Relaxed structures: Y3AuZn2

Films of Y3AuZn2 with (110) faces were cut to different thicknesses. Each has the bulk's composition, and bare surfaces. The in-plane lattice was held at the bulk's, and all atoms relaxed.

The (110) surface of Y3AuZn2 (P4/mmm), 5.0 Å film, relaxed in r2SCAN (VASP):
12
Lattice="10.6742 0 0 0 5.055 0 0 0 15.497" pbc="T T F"
Y 0 2.527 6.224
Y 3.541 2.527 6.464
Y 7.133 2.527 6.464
Zn 1.591 0 6.755
Au 5.337 0 6.762
Zn 9.083 0 6.755
Zn 1.591 2.527 8.742
Au 5.337 2.527 8.735
Zn 9.083 2.527 8.742
Y 3.541 0 9.033
Y 7.133 0 9.033
Y 0 0 9.273

The (110) surface of Y3AuZn2 (P4/mmm), 5.0 Å film, relaxed in PBEsol (Quantum ESPRESSO):
12
Lattice="10.5197 0 0 0 4.9941 0 0 0 15.497" pbc="T T F"
Y 0 2.497 6.199
Y 3.478 2.497 6.468
Y 7.042 2.497 6.468
Zn 1.547 0 6.79
Au 5.26 0 6.784
Zn 8.973 0 6.79
Zn 1.547 2.497 8.707
Au 5.26 2.497 8.713
Zn 8.973 2.497 8.707
Y 3.478 0 9.029
Y 7.042 0 9.029
Y 0 0 9.298

The (110) surface of Y3AuZn2 (P4/mmm), 7.5 Å film, relaxed in r2SCAN (VASP):
18
Lattice="10.6742 0 0 0 5.055 0 0 0 17.9941" pbc="T T F"
Zn 1.712 0 6.549
Zn 8.962 0 6.549
Y 0 2.527 6.501
Y 3.574 2.527 6.465
Y 7.1 2.527 6.465
Au 5.337 0 6.657
Y 0 0 8.997
Y 3.543 0 8.997
Y 7.131 0 8.997
Zn 1.743 2.527 8.997
Au 5.337 2.527 8.997
Zn 8.931 2.527 8.997
Au 5.337 0 11.338
Zn 1.712 0 11.445
Zn 8.962 0 11.445
Y 0 2.527 11.493
Y 3.574 2.527 11.529
Y 7.1 2.527 11.529

The (110) surface of Y3AuZn2 (P4/mmm), 7.5 Å film, relaxed in PBEsol (Quantum ESPRESSO):
18
Lattice="10.5197 0 0 0 4.9941 0 0 0 17.9941" pbc="T T F"
Y 0 2.497 6.549
Y 3.521 2.497 6.487
Y 6.999 2.497 6.487
Zn 1.69 0 6.581
Zn 8.829 0 6.581
Au 5.26 0 6.685
Y 0 0 8.997
Y 3.483 0 8.997
Y 7.036 0 8.997
Zn 1.73 2.497 8.997
Au 5.26 2.497 8.997
Zn 8.79 2.497 8.997
Au 5.26 0 11.309
Zn 1.69 0 11.413
Zn 8.829 0 11.413
Y 0 2.497 11.445
Y 3.521 2.497 11.507
Y 6.999 2.497 11.507

The (110) surface of Y3AuZn2 (P4/mmm), 10.0 Å film, relaxed in r2SCAN (VASP):
24
Lattice="10.6742 0 0 0 5.055 0 0 0 20.4911" pbc="T T F"
Y 3.58 2.527 6.431
Y 7.094 2.527 6.431
Y 0 2.527 6.486
Zn 1.711 0 6.598
Au 5.337 0 6.646
Zn 8.963 0 6.598
Au 5.337 2.527 8.833
Zn 1.745 2.527 8.919
Zn 8.929 2.527 8.919
Y 3.558 0 9.017
Y 7.116 0 9.017
Y 0 0 9.075
Y 0 2.527 11.416
Y 3.558 2.527 11.474
Y 7.116 2.527 11.474
Zn 1.745 0 11.572
Zn 8.929 0 11.572
Au 5.337 0 11.658
Au 5.337 2.527 13.845
Zn 1.711 2.527 13.894
Zn 8.963 2.527 13.894
Y 0 0 14.005
Y 3.58 0 14.06
Y 7.094 0 14.06

The (110) surface of Y3AuZn2 (P4/mmm), 10.0 Å film, relaxed in PBEsol (Quantum ESPRESSO):
24
Lattice="10.5197 0 0 0 4.9941 0 0 0 20.4911" pbc="T T F"
Y 0 2.497 6.523
Y 3.529 2.497 6.455
Y 6.991 2.497 6.455
Zn 1.689 0 6.648
Zn 8.83 0 6.648
Au 5.26 0 6.684
Au 5.26 2.497 8.829
Zn 1.724 2.497 8.916
Zn 8.796 2.497 8.916
Y 3.499 0 9.036
Y 7.02 0 9.036
Y 0 0 9.098
Y 0 2.497 11.393
Y 3.499 2.497 11.455
Y 7.02 2.497 11.455
Zn 1.724 0 11.575
Zn 8.796 0 11.575
Au 5.26 0 11.662
Zn 1.689 2.497 13.843
Au 5.26 2.497 13.807
Zn 8.83 2.497 13.843
Y 0 0 13.968
Y 3.529 0 14.036
Y 6.991 0 14.036
